Crystal record: CoPtZnO4 (Imma)

This crystal was modelled from CoPdZnO4 (Imma) by replacing Pd by Pt.

How was it computed?
Structure relaxed by PBEsol in the program VASP. Also run on that structure: BEEF-vdW (VASP). Relaxed separately: the machine-learned potential PET-OMat-S and r2SCAN (VASP).

Computing times, on virtual CPUs of a shared Intel Xeon server
Method | k-points | One run
PBEsol (VASP) | 8×8×8 | not given
BEEF-vdW (VASP) | 8×8×8 | not given
r2SCAN (VASP) | 8×8×8 | not given
PET-OMat-S | n/a | under 1 s on 1 CPU
PBEsol+DMFT (w2dynamics) | 8×8×8 | 18 min on 8 CPUs
One run is the wall time to compute the 14-atom cell from scratch, at fixed geometry with those k-points, plus any analysis of its bands, orbitals and charges, which differs between methods. DMFT's k-points and times are for primitive cells, which can have fewer atoms, and one run covers its bands and all the iterations of its loop.

PBEsol often misses the gap of magnetic compounds like this one. BEEF-vdW is a GGA with nonlocal correlation for dispersion forces, fitted with surface chemistry in mind. The density of states is a broadened average over interpolated bands, and can be 20% or more from the value at the Fermi level itself. Bulk CoPtZnO4 was computed with parallel spins. At its relaxed geometry under PBEsol, one antiparallel start ends about 75 meV per magnetic atom higher, and no other order was tried.

Where are the atoms?
Orthorhombic, Imma (No. 74), with a = 5.687 Å, b = 6.171 Å, c = 8.713 Å
O 8h (0, 0.019, 0.232), 8i (0.233, 1/4, 0.005)
Co 4c (1/4, 1/4, 1/4)
Zn 4e (0, 1/4, 0.648)
Pt 4a (0, 0, 0)

What is known of its stability?
At 0 K, PET-OMat-S finds no imaginary vibration at the zone centre.

What does the calculation predict?
Formation energy (eV/atom): PBEsol gives −0.890
Spin moment per atom (μB): PBEsol gives 0.41, r2SCAN gives 0.43, BEEF-vdW gives 0.42
Volume per atom (Å³): PBEsol gives 10.92, PET-OMat-S gives 11.53, r2SCAN gives 11.07
Bulk modulus (GPa): PET-OMat-S gives 134
Density of states within 0.4 eV of E_F (states/eV per atom): PBEsol gives 0.55, r2SCAN gives 0.36, BEEF-vdW gives 0.47

It has no band gap in PBEsol, and the states at the Fermi level are mainly Co d. Dynamical mean-field theory (PBEsol+DMFT in w2dynamics; U = 8.1 eV and J = 0.88 eV on Co d; a static U of 8 eV on O p) describes the paramagnet at 600 K. Such results depend on U and J, and a gap is typically 0.6 eV off. The paramagnet is an insulator, whose states are 86% Co d just below the gap and 2% just above. It has a gap of about 1.3 eV and unscreened d moments of up to 2.8 μB.